BeCdGeS2O2 (C2)

This crystal was modelled from BeCdGeO4 (I-4) by replacing 50% of the O by S in an ordered pattern.

Our DFT code relaxed the cell in r2SCAN, with our DFT code's soft PAW datasets, plane waves to 500 eV, Gaussian smearing of 0.02 eV. A copy was also relaxed with the hybrid HSE06 (VASP) and PBEsol (our DFT code).

Computing times, on virtual CPUs of a shared AMD EPYC server
Method | k-points | One run
r2SCAN (our DFT code) | 8×8×8 | 1.9 min on 1 CPU
PBEsol (our DFT code) | 8×8×8 | 83 s on 1 CPU
r2SCAN+D3(BJ) (our DFT code) | 8×8×8 | 67 s on 1 CPU
MS0 (VASP) | 8×8×8 | not given
SCAN0 (VASP) | 3×3×3 | not given
HSE06 (VASP) | 3×3×3 | not given
One run is the wall time to compute the 7-atom cell from scratch, at fixed geometry with those k-points, plus any analysis of its bands, orbitals and charges, which differs between methods. Semilocal runs correct the energies, forces and stresses of SCAN0 (VASP) and HSE06 (VASP) for a coarse k-mesh, and a single run's time leaves them out.

The formation energy's elemental references include the S8 molecule. The HSE06 k-mesh is coarse, which can put its gap about 0.05 eV off.

The crystal is monoclinic (C2). Its primitive cell in fractional coordinates:
a, b, c = 5.539, 5.539, 5.624 Å; α, β, γ = 129.58°, 120.06°, 81.06°
Be 0.2834 0.7834 0.5
O 0.2302 0.6387 0.1202
O 0.5184 0.11 0.8798
S 0.4013 0.4091 0.5215
S 0.8876 0.8798 0.4785
Ge 0.4924 0.4924 0
Cd 0.9367 0.9367 0

At 0 K, r2SCAN finds no imaginary vibration at the zone centre. Its r2SCAN energy of mixing from BeCdGeO4 and BeCdGeS4 in the I-4 structure is +39 meV/atom.

Property | r2SCAN | HSE06 | PBEsol
Band gap (eV) | 1.82 | 2.45 | 1.28
Formation energy (eV/atom) | −1.348 | −1.271 | −1.215
Volume per atom (Å³) | 15.94 | 16.06 | 15.68
Mean static permittivity | 11.2 | n/a | 12.0
Bulk modulus (GPa) | n/a | n/a | 68
Harmonic-mean electron mass (m_e) | 0.266 | 0.269 | 0.236

In r2SCAN the gap is indirect; the valence edge is mainly S p. SCAN0 typically makes a semiconductor's gap 0.7 eV too wide. The hybrid SCAN0 in the program VASP disagrees on the band gap, giving 3.47 eV. The cohesive energies that follow leave out zero-point motion and spin-orbit coupling. Auxiliary-field quantum Monte Carlo (AFQMC, in our DFT code with VASP) gives a cohesive energy of 4.26 ± 0.08 eV/atom at the r2SCAN geometry, while PBEsol gives 4.47, r2SCAN gives 4.23, Hartree-Fock gives 2.66 and the RPA on Hartree-Fock's orbitals gives 3.90.